Relaxed structures: BaGa2Se4

Biaxial strain was applied to BaGa2Se4 in the (010) plane. Positive strain is tensile. The atoms and the rest of the lattice relaxed, so that the only stress is the imposed one.

BaGa2Se4 (Cccm), relaxed in r2SCAN (VASP):
{"group": "Cccm", "cell": {"a": 6.301, "b": 11.402, "c": 11.462}, "sites": [["Ba", "4a", 0, 0, 0.25], ["Ga", "8l", 0.0008, 0.2578, 0.5], ["Se", "8k", 0.25, 0.25, 0.3389], ["Se", "8l", 0.2386, 0.0887, 0]]}

BaGa2Se4 (Cccm), relaxed in PBEsol (VASP):
{"group": "Cccm", "cell": {"a": 6.252, "b": 11.192, "c": 11.262}, "sites": [["Ba", "4a", 0, 0, 0.25], ["Ga", "8l", 0.0009, 0.2581, 0.5], ["Se", "8k", 0.25, 0.25, 0.3349], ["Se", "8l", 0.2381, 0.0847, 0]]}

BaGa2Se4 (Cccm), relaxed in vdW-DF2 (VASP):
{"group": "Cccm", "cell": {"a": 6.553, "b": 11.698, "c": 11.779}, "sites": [["Ba", "4a", 0, 0, 0.25], ["Ga", "8l", 0.001, 0.2603, 0.5], ["Se", "8k", 0.25, 0.25, 0.3375], ["Se", "8l", 0.2357, 0.0874, 0]]}

BaGa2Se4 (Cccm), +0.75% biaxial strain in the (010) plane, relaxed in r2SCAN (VASP):
{"group": "Cccm", "cell": {"a": 6.349, "b": 11.333, "c": 11.548}, "sites": [["Ba", "4a", 0, 0, 0.25], ["Ga", "8l", 0.0009, 0.2586, 0.5], ["Se", "8k", 0.25, 0.25, 0.3404], ["Se", "8l", 0.2373, 0.0885, 0]]}

BaGa2Se4 (Cccm), +0.75% biaxial strain in the (010) plane, relaxed in PBEsol (VASP):
{"group": "Cccm", "cell": {"a": 6.299, "b": 11.129, "c": 11.346}, "sites": [["Ba", "4a", 0, 0, 0.25], ["Ga", "8l", 0.0008, 0.2587, 0.5], ["Se", "8k", 0.25, 0.25, 0.3365], ["Se", "8l", 0.2369, 0.0844, 0]]}

BaGa2Se4 (Cccm), +0.75% biaxial strain in the (010) plane, relaxed in vdW-DF2 (VASP):
{"group": "Cccm", "cell": {"a": 6.603, "b": 11.635, "c": 11.869}, "sites": [["Ba", "4a", 0, 0, 0.25], ["Ga", "8l", 0.0009, 0.2609, 0.5], ["Se", "8k", 0.25, 0.25, 0.339], ["Se", "8l", 0.2347, 0.0871, 0]]}

BaGa2Se4 (Cccm), +1.5% biaxial strain in the (010) plane, relaxed in r2SCAN (VASP):
{"group": "Cccm", "cell": {"a": 6.396, "b": 11.279, "c": 11.634}, "sites": [["Ba", "4a", 0, 0, 0.25], ["Ga", "8l", 0.0008, 0.2589, 0.5], ["Se", "8k", 0.25, 0.25, 0.3419], ["Se", "8l", 0.2366, 0.0883, 0]]}

BaGa2Se4 (Cccm), +1.5% biaxial strain in the (010) plane, relaxed in PBEsol (VASP):
{"group": "Cccm", "cell": {"a": 6.346, "b": 11.067, "c": 11.431}, "sites": [["Ba", "4a", 0, 0, 0.25], ["Ga", "8l", 0.0008, 0.2593, 0.5], ["Se", "8k", 0.25, 0.25, 0.3382], ["Se", "8l", 0.2358, 0.0841, 0]]}

BaGa2Se4 (Cccm), +1.5% biaxial strain in the (010) plane, relaxed in vdW-DF2 (VASP):
{"group": "Cccm", "cell": {"a": 6.652, "b": 11.576, "c": 11.957}, "sites": [["Ba", "4a", 0, 0, 0.25], ["Ga", "8l", 0.0008, 0.2614, 0.5], ["Se", "8k", 0.25, 0.25, 0.3404], ["Se", "8l", 0.2337, 0.0869, 0]]}

BaGa2Se4 (Cccm), +2.25% biaxial strain in the (010) plane, relaxed in r2SCAN (VASP):
{"group": "Cccm", "cell": {"a": 6.443, "b": 11.222, "c": 11.72}, "sites": [["Ba", "4a", 0, 0, 0.25], ["Ga", "8l", 0.0006, 0.2591, 0.5], ["Se", "8k", 0.25, 0.25, 0.3435], ["Se", "8l", 0.236, 0.088, 0]]}

BaGa2Se4 (Cccm), +2.25% biaxial strain in the (010) plane, relaxed in PBEsol (VASP):
{"group": "Cccm", "cell": {"a": 6.393, "b": 11.006, "c": 11.515}, "sites": [["Ba", "4a", 0, 0, 0.25], ["Ga", "8l", 0.0007, 0.2599, 0.5], ["Se", "8k", 0.25, 0.25, 0.3398], ["Se", "8l", 0.2347, 0.0839, 0]]}

BaGa2Se4 (Cccm), +2.25% biaxial strain in the (010) plane, relaxed in vdW-DF2 (VASP):
{"group": "Cccm", "cell": {"a": 6.701, "b": 11.519, "c": 12.045}, "sites": [["Ba", "4a", 0, 0, 0.25], ["Ga", "8l", 0.0007, 0.2619, 0.5], ["Se", "8k", 0.25, 0.25, 0.3418], ["Se", "8l", 0.2328, 0.0867, 0]]}

BaGa2Se4 (Cccm), +2.25% biaxial strain in the (010) plane, other dimensions held, relaxed in r2SCAN (VASP):
{"group": "Cccm", "cell": {"a": 6.443, "b": 11.402, "c": 11.72}, "sites": [["Ba", "4a", 0, 0, 0.25], ["Ga", "8l", 0.0007, 0.2592, 0.5], ["Se", "8k", 0.25, 0.25, 0.3434], ["Se", "8l", 0.2354, 0.0902, 0]]}

BaGa2Se4 (Cccm), +2.25% biaxial strain in the (010) plane, other dimensions held, relaxed in PBEsol (VASP):
{"group": "Cccm", "cell": {"a": 6.393, "b": 11.192, "c": 11.515}, "sites": [["Ba", "4a", 0, 0, 0.25], ["Ga", "8l", 0.0008, 0.2597, 0.5], ["Se", "8k", 0.25, 0.25, 0.3397], ["Se", "8l", 0.2342, 0.0863, 0]]}

BaGa2Se4 (Cccm), +2.25% biaxial strain in the (010) plane, other dimensions held, relaxed in vdW-DF2 (VASP):
{"group": "Cccm", "cell": {"a": 6.701, "b": 11.697, "c": 12.045}, "sites": [["Ba", "4a", 0, 0, 0.25], ["Ga", "8l", 0.0008, 0.2616, 0.5], ["Se", "8k", 0.25, 0.25, 0.3417], ["Se", "8l", 0.2325, 0.0887, 0]]}
